Relaxed structures: MnO2

A uniaxial stress strained MnO2 along [110]. Positive strain is tensile. The atoms and the rest of the lattice relaxed, so that the only stress is the imposed one.

MnO2 (P42/mnm), +0.75% uniaxial strain along [110], spin-polarized, relaxed in PBEsol (Quantum ESPRESSO):
{"group": "Cmmm", "cell": {"a": 6.192, "b": 6.236, "c": 2.824}, "sites": [["Mn", "2a", 0, 0, 0], ["Mn", "2c", 0, 0.5, 0.5], ["O", "4h", 0.1967, 0, 0.5], ["O", "4i", 0, 0.3033, 0]]}

MnO2 (P42/mnm), +1.5% uniaxial strain along [110], spin-polarized, relaxed in PBEsol (Quantum ESPRESSO):
{"group": "Cmmm", "cell": {"a": 6.194, "b": 6.283, "c": 2.817}, "sites": [["Mn", "2a", 0, 0, 0], ["Mn", "2c", 0, 0.5, 0.5], ["O", "4h", 0.1968, 0, 0.5], ["O", "4i", 0, 0.3033, 0]]}

MnO2 (P42/mnm), +2.25% uniaxial strain along [110], spin-polarized, relaxed in PBEsol (Quantum ESPRESSO):
{"group": "Cmmm", "cell": {"a": 6.196, "b": 6.329, "c": 2.81}, "sites": [["Mn", "2a", 0, 0, 0], ["Mn", "2c", 0, 0.5, 0.5], ["O", "4h", 0.1969, 0, 0.5], ["O", "4i", 0, 0.3033, 0]]}

MnO2 (P42/mnm), +2.25% uniaxial strain along [110], other dimensions held, spin-polarized, relaxed in PBEsol (Quantum ESPRESSO):
{"group": "Cmmm", "cell": {"a": 6.19, "b": 6.329, "c": 2.832}, "sites": [["Mn", "2a", 0, 0, 0], ["Mn", "2c", 0, 0.5, 0.5], ["O", "4h", 0.1963, 0, 0.5], ["O", "4i", 0, 0.3039, 0]]}
